Monoclinic Hf4TiSSe9 from first principles

The starting structure is that of HfSe2 (P-3m1), with 1/10 of the Se replaced by S and 1/5 of the Hf replaced by Ti in one ordered arrangement.

VASP relaxed the cell in HSE06+D3, with PBE PAW potentials (S, Ti_sv, Se, Hf_pv), a 450 eV cutoff, Gaussian smearing of 0.02 eV, 25% exact exchange screened at 0.2 1/Å, Pulay mixing, and energies, forces and stresses corrected to twice the k-points along each axis by r2SCAN's change. A copy was also relaxed with r2SCAN+D3(BJ) (our DFT code).

Computing times, on virtual CPUs of a shared AMD EPYC server
Method | k-points | One run
HSE06+D3 (VASP) | 3×2×3 | not given
r2SCAN+D3(BJ) (our DFT code) | 6×3×6 | 3.1 min on 2 CPUs
r2SCAN+rVV10 (our DFT code) | 6×3×6 | 2.2 min on 2 CPUs
HSEsol (VASP) | 4×2×4 | not given
One run is the wall time to compute the 15-atom cell from scratch, at fixed geometry with those k-points, plus any analysis of its bands, orbitals and charges, which differs between methods. Semilocal runs correct the energies, forces and stresses of HSE06+D3 (VASP) and HSEsol (VASP) for a coarse k-mesh, and a single run's time leaves them out.

The formation energy's elemental references include the S8 molecule. HSE06+D3 (VASP): In tests on layered crystals, this functional mostly had a layer's own lattice within 1%, but put the layers 2 to 3% too far apart. The HSE06+D3 k-mesh is coarse, which can put its gap about 0.1 eV off.

Monoclinic, Cm (No. 8), with a = 22.781 Å, b = 3.692 Å, c = 8.995 Å, β = 102.2°
S 2a (0.8201, 0, 0.142)
Ti 2a (0.8006, 0, 0.397)
Se 2a (0.3791, 0, 0.484), 2a (0.0160, 0, 0.718), 2a (0.9822, 0, 0.285), 2a (0.6166, 0, 0.513), 2a (0.5831, 0, 0.081), 2a (0.2217, 0, 0.314), 2a (0.1848, 0, 0.877), 2a (0.7850, 0, 0.671), 2a (0.4141, 0, 0.921)
Hf 2a (0.9987, 0, 0.002), 2a (0.6003, 0, 0.798), 2a (0.2009, 0, 0.592), 2a (0.3969, 0, 0.204)

Property | HSE06+D3 | r2SCAN+D3(BJ)
Band gap (eV) | 0.89 | 0.41
Formation energy (eV/atom) | n/a | −1.525
Volume per atom (Å³) | 24.65 | 24.36

In HSE06+D3 the valence edge is mainly Se p. The machine-learned potential PET-OMAD-S+D3(BJ) disagrees on the volume per atom, giving 21.64 Å³. LDA in the program VASP disagrees on the band gap, giving 0.06 eV.

At 0 K, rVV10 in our DFT code finds it unstable, with imaginary vibration at the zone centre (down to 130i cm⁻¹).